B8As3P5 (Cm)

This crystal was derived from BP (P63mc) by replacing 37.5% of the P by As in an ordered pattern.

Method
VASP relaxed the cell in HSE06, with PBE PAW potentials (B, P, As), a 520 eV cutoff, Gaussian smearing of 0.02 eV, 25% exact exchange screened at 0.2 1/Å, and energies, forces and stresses corrected to twice the k-points along each axis by r2SCAN's change. A copy was also relaxed with r2SCAN (VASP).

Computing times, on virtual CPUs of a shared Intel Xeon server
Method | k-points | One run
HSE06 (VASP) | 3×3×3 | 8 min on 8 CPUs
r2SCAN (VASP) | 5×5×5 | 2.6 min on 2 CPUs
r2SCAN+D4 (VASP) | 5×5×5 | 9.2 min on 1 CPU
MS1 (VASP) | 5×5×5 | 2.6 min on 2 CPUs
Hartree-Fock (VASP) | 3×3×3 | 10 min on 6 CPUs
RPA@r2SCAN (VASP) | n/a | 62 min on 16 CPUs
One run is the wall time to compute the 16-atom cell from scratch, at fixed geometry with those k-points, plus any analysis of its bands, orbitals and charges, which differs between methods. Semilocal runs correct the energies, forces and stresses of HSE06 (VASP) for a coarse k-mesh, and a single run's time leaves them out. The RPA's time for a cell covers about twenty starts of its program, on the primitive cell and several k-meshes, which count as one run.

The formation energy's elemental references include orthorhombic P. The HSE06 k-mesh is coarse, which can put its gap about 0.05 eV off.

Properties
Method | Band gap (eV) | Formation energy (eV/atom) | Volume per atom (Å³) | Harmonic-mean electron mass (m_e)
HSE06 | 1.55 | −0.333 | 12.26 | n/a
r2SCAN | 1.05 | −0.326 | 12.37 | 0.297

In HSE06 the gap is direct in this ordered cell; the valence edge is mainly B p, As p and P p; the conduction edge is mainly B s, As s and B p. Hartree-Fock typically makes a semiconductor's gap 5.9 eV too wide. Hartree-Fock in the program VASP disagrees on the band gap, giving 7.33 eV. The tight-binding model GFN1-xTB disagrees on the band gap, giving 2.31 eV.

Stability
At 0 K, the machine-learned potential PET-MAD-S 1.6 finds no imaginary vibration in a supercell of 32 atoms. Its HSE06 energy of mixing from BP and BAs in the P63mc structure is +10 meV/atom. The RPA's numerical error is about 5 meV per atom in a crystal with a clear gap and 15 in one without, or at times three times that, so it doesn't resolve smaller differences. In RPA@r2SCAN (VASP), at the HSE06 geometry, this crystal's formation energy from the elements is −0.352 eV/atom, and its energy of mixing from BP and BAs in the P63mc structure is 16.0 meV/atom.

Structure
The crystal is monoclinic (Cm). Its primitive cell in extended XYZ format, in Å:
16
Lattice="0 0 -5.377 3.2465 -5.6203 0 -3.2441 -5.6189 0" pbc="T T T"
B 0.002 -9.366 -0.061
B 1.575 -6.528 -0.057
B -1.572 -6.527 -5.344
B 0.001 -3.803 -5.344
B -1.572 -4.711 -2.656
B 0.05 -1.902 -2.746
B -0.049 -7.464 -2.649
B 1.574 -4.654 -2.649
As 0 -9.365 -3.361
As 1.61 -6.548 -3.374
As 0.012 -1.88 -0.682
P -1.606 -6.552 -3.359
P 0.005 -3.762 -3.359
P -1.606 -4.692 -0.668
P -0.011 -7.481 -0.681
P 1.607 -4.679 -0.681